Crystal record: SrCaAl4Si4 (P2/m)

The starting structure is that of CaAl2Si2 (P-3m1), with 1/2 of the Ca replaced by Sr in one ordered arrangement.

We optimised the atoms and lattice with plane-wave PBE in Quantum ESPRESSO, keeping the symmetry. For comparison we relaxed it with the machine-learned potential MACE-MPA-0.

Computing times, on virtual CPUs of a shared server
Method | k-points | One run
PBE (Quantum ESPRESSO) | 4×7×4 | 2.2 min on 4 CPUs
revTPSS (VASP) | 4×7×4 | not given
MACE-MPA-0 | n/a | under 1 s on 1 CPU
One run is the wall time to compute the 10-atom cell from scratch, at fixed geometry with those k-points, plus any analysis of its bands, orbitals and charges, which differs between methods.

The density of states is a broadened average over interpolated bands, and can be 20% or more from the value at the Fermi level itself. The orbitals' densities at the program's own Fermi level add up to more than the PBE density of states. Two such values in three are over 10% too low, and some by half.

data_SrCaAl4Si4
_symmetry_space_group_name_H-M 'P2/m'
_symmetry_Int_Tables_number 10
_cell_length_a 7.217
_cell_length_b 4.194
_cell_length_c 7.264
_cell_angle_alpha 90
_cell_angle_beta 90.01
_cell_angle_gamma 90
loop_
_atom_site_label
_atom_site_fract_x
_atom_site_fract_y
_atom_site_fract_z
Al1 0.3322 0.5 0.3769
Al2 0.1706 0 0.6327
Si1 0.6609 0.5 0.2648
Si2 0.1691 0 0.2756
Ca1 0.5 0 0
Sr1 0 0.5 0

Method | Formation energy (eV/atom) | Volume per atom (Å³) | Bulk modulus (GPa) | Density of states at E_F (states/eV per atom)
PBE | −0.300 | 21.98 | n/a | 0.11
MACE-MPA-0 | −0.305 | 21.80 | 61 | n/a

It has no band gap in PBE.

At 0 K, MACE-MPA-0 finds no imaginary vibration in a supercell of 20 atoms.